Relaxed structures: MgGeTe2

In MgGeTe2, every Te atom was replaced by S or Se. Each began in the structure of MgGeTe2, and the atoms and the lattice relaxed within its symmetry.

MgGeTe2 (P4/mmm), relaxed in r2SCAN+rVV10 (VASP):
{"group": "P4/mmm", "cell": {"a": 4.21, "c": 5.908}, "sites": [["Ge", "1d", 0.5, 0.5, 0.5], ["Mg", "1a", 0, 0, 0], ["Te", "1b", 0, 0, 0.5], ["Te", "1c", 0.5, 0.5, 0]]}

MgGeTe2 (P4/mmm), relaxed in SCAN+rVV10 (VASP):
{"group": "P4/mmm", "cell": {"a": 4.196, "c": 5.885}, "sites": [["Ge", "1d", 0.5, 0.5, 0.5], ["Mg", "1a", 0, 0, 0], ["Te", "1b", 0, 0, 0.5], ["Te", "1c", 0.5, 0.5, 0]]}

MgGeTe2 (P4/mmm), relaxed in TPSSh (VASP):
{"group": "P4/mmm", "cell": {"a": 4.193, "c": 5.935}, "sites": [["Ge", "1d", 0.5, 0.5, 0.5], ["Mg", "1a", 0, 0, 0], ["Te", "1b", 0, 0, 0.5], ["Te", "1c", 0.5, 0.5, 0]]}

MgGeTe2 (P4/mmm), relaxed in HSE06 (VASP):
{"group": "P4/mmm", "cell": {"a": 4.201, "c": 5.938}, "sites": [["Ge", "1d", 0.5, 0.5, 0.5], ["Mg", "1a", 0, 0, 0], ["Te", "1b", 0, 0, 0.5], ["Te", "1c", 0.5, 0.5, 0]]}

MgGeTe2 (P4/mmm), relaxed in vdW-DF-cx (SIESTA):
{"group": "P4/mmm", "cell": {"a": 4.248, "c": 5.957}, "sites": [["Ge", "1d", 0.5, 0.5, 0.5], ["Mg", "1a", 0, 0, 0], ["Te", "1b", 0, 0, 0.5], ["Te", "1c", 0.5, 0.5, 0]]}

MgGeS2 (P4/mmm), relaxed in PBEsol (VASP):
{"group": "P4/mmm", "cell": {"a": 3.724, "c": 5.262}, "sites": [["Ge", "1d", 0.5, 0.5, 0.5], ["Mg", "1a", 0, 0, 0], ["S", "1b", 0, 0, 0.5], ["S", "1c", 0.5, 0.5, 0]]}

MgGeS2 (P4/mmm), relaxed in r2SCAN+rVV10 (VASP):
{"group": "P4/mmm", "cell": {"a": 3.738, "c": 5.283}, "sites": [["Ge", "1d", 0.5, 0.5, 0.5], ["Mg", "1a", 0, 0, 0], ["S", "1b", 0, 0, 0.5], ["S", "1c", 0.5, 0.5, 0]]}

MgGeS2 (P4/mmm), relaxed in SCAN+rVV10 (VASP):
{"group": "P4/mmm", "cell": {"a": 3.738, "c": 5.279}, "sites": [["Ge", "1d", 0.5, 0.5, 0.5], ["Mg", "1a", 0, 0, 0], ["S", "1b", 0, 0, 0.5], ["S", "1c", 0.5, 0.5, 0]]}

MgGeS2 (P4/mmm), relaxed in TPSSh (VASP):
{"group": "P4/mmm", "cell": {"a": 3.74, "c": 5.283}, "sites": [["Ge", "1d", 0.5, 0.5, 0.5], ["Mg", "1a", 0, 0, 0], ["S", "1b", 0, 0, 0.5], ["S", "1c", 0.5, 0.5, 0]]}

MgGeS2 (P4/mmm), relaxed in HSE06 (VASP):
{"group": "P4/mmm", "cell": {"a": 3.747, "c": 5.286}, "sites": [["Ge", "1d", 0.5, 0.5, 0.5], ["Mg", "1a", 0, 0, 0], ["S", "1b", 0, 0, 0.5], ["S", "1c", 0.5, 0.5, 0]]}

MgGeS2 (P4/mmm), relaxed in vdW-DF-cx (SIESTA):
{"group": "P4/mmm", "cell": {"a": 3.778, "c": 5.34}, "sites": [["Ge", "1d", 0.5, 0.5, 0.5], ["Mg", "1a", 0, 0, 0], ["S", "1b", 0, 0, 0.5], ["S", "1c", 0.5, 0.5, 0]]}

MgGeSe2 (P4/mmm), relaxed in r2SCAN (VASP):
{"group": "P4/mmm", "cell": {"a": 3.928, "c": 5.529}, "sites": [["Ge", "1d", 0.5, 0.5, 0.5], ["Mg", "1a", 0, 0, 0], ["Se", "1b", 0, 0, 0.5], ["Se", "1c", 0.5, 0.5, 0]]}

MgGeSe2 (P4/mmm), relaxed in PBEsol (VASP):
{"group": "P4/mmm", "cell": {"a": 3.903, "c": 5.491}, "sites": [["Ge", "1d", 0.5, 0.5, 0.5], ["Mg", "1a", 0, 0, 0], ["Se", "1b", 0, 0, 0.5], ["Se", "1c", 0.5, 0.5, 0]]}

MgGeSe2 (P4/mmm), relaxed in r2SCAN+rVV10 (VASP):
{"group": "P4/mmm", "cell": {"a": 3.916, "c": 5.513}, "sites": [["Ge", "1d", 0.5, 0.5, 0.5], ["Mg", "1a", 0, 0, 0], ["Se", "1b", 0, 0, 0.5], ["Se", "1c", 0.5, 0.5, 0]]}

MgGeSe2 (P4/mmm), relaxed in SCAN+rVV10 (VASP):
{"group": "P4/mmm", "cell": {"a": 3.911, "c": 5.505}, "sites": [["Ge", "1d", 0.5, 0.5, 0.5], ["Mg", "1a", 0, 0, 0], ["Se", "1b", 0, 0, 0.5], ["Se", "1c", 0.5, 0.5, 0]]}

MgGeSe2 (P4/mmm), relaxed in HSE06 (VASP):
{"group": "P4/mmm", "cell": {"a": 3.92, "c": 5.535}, "sites": [["Ge", "1d", 0.5, 0.5, 0.5], ["Mg", "1a", 0, 0, 0], ["Se", "1b", 0, 0, 0.5], ["Se", "1c", 0.5, 0.5, 0]]}

MgGeSe2 (P4/mmm), relaxed in vdW-DF-cx (SIESTA):
{"group": "P4/mmm", "cell": {"a": 3.965, "c": 5.583}, "sites": [["Ge", "1d", 0.5, 0.5, 0.5], ["Mg", "1a", 0, 0, 0], ["Se", "1b", 0, 0, 0.5], ["Se", "1c", 0.5, 0.5, 0]]}
